Monoclinic TaPt2S6 from first principles

This crystal was modelled from TaPt2Se6 (C2/m; itself made from PtSe2 by substitution) by replacing Se by S.

The geometry is from r2SCAN+D3(BJ) (VASP, 450 eV cutoff) under symmetry constraints.

Computing times, on virtual CPUs of a shared Intel Xeon server
Method | k-points | One run
r2SCAN+D3(BJ) (VASP) | 9×6×9 | 3.4 min on 4 CPUs
r2SCAN+rVV10 (VASP) | 9×6×9 | 7.4 min on 2 CPUs
One run is the wall time to compute the 9-atom cell from scratch, at fixed geometry with those k-points, plus any analysis of its bands, orbitals and charges, which differs between methods.

A machine-learned potential finds that this structure, once disturbed, distorts and gains at least 14 meV per atom. The formation energy's elemental references include the S8 molecule. The density of states is a broadened average over interpolated bands, and can be 20% or more from the value at the Fermi level itself.

data_TaPt2S6
_symmetry_space_group_name_H-M 'C2/m'
_symmetry_Int_Tables_number 12
_cell_length_a 18.016
_cell_length_b 3.521
_cell_length_c 5.504
_cell_angle_alpha 90
_cell_angle_beta 90.35
_cell_angle_gamma 90
loop_
_atom_site_label
_atom_site_fract_x
_atom_site_fract_y
_atom_site_fract_z
S1 0.1134 0 0.7577
S2 0.5558 0 0.2596
S3 0.2243 0 0.228
Ta1 0 0 0
Pt1 0.6661 0 0.0047

Property | r2SCAN+D3(BJ)
Formation energy (eV/atom) | −0.669
Volume per atom (Å³) | 19.40
Density of states at E_F (states/eV per atom) | 0.50

It has no band gap in r2SCAN+D3(BJ), and the states at the Fermi level are mainly Ta d, Pt d and S p.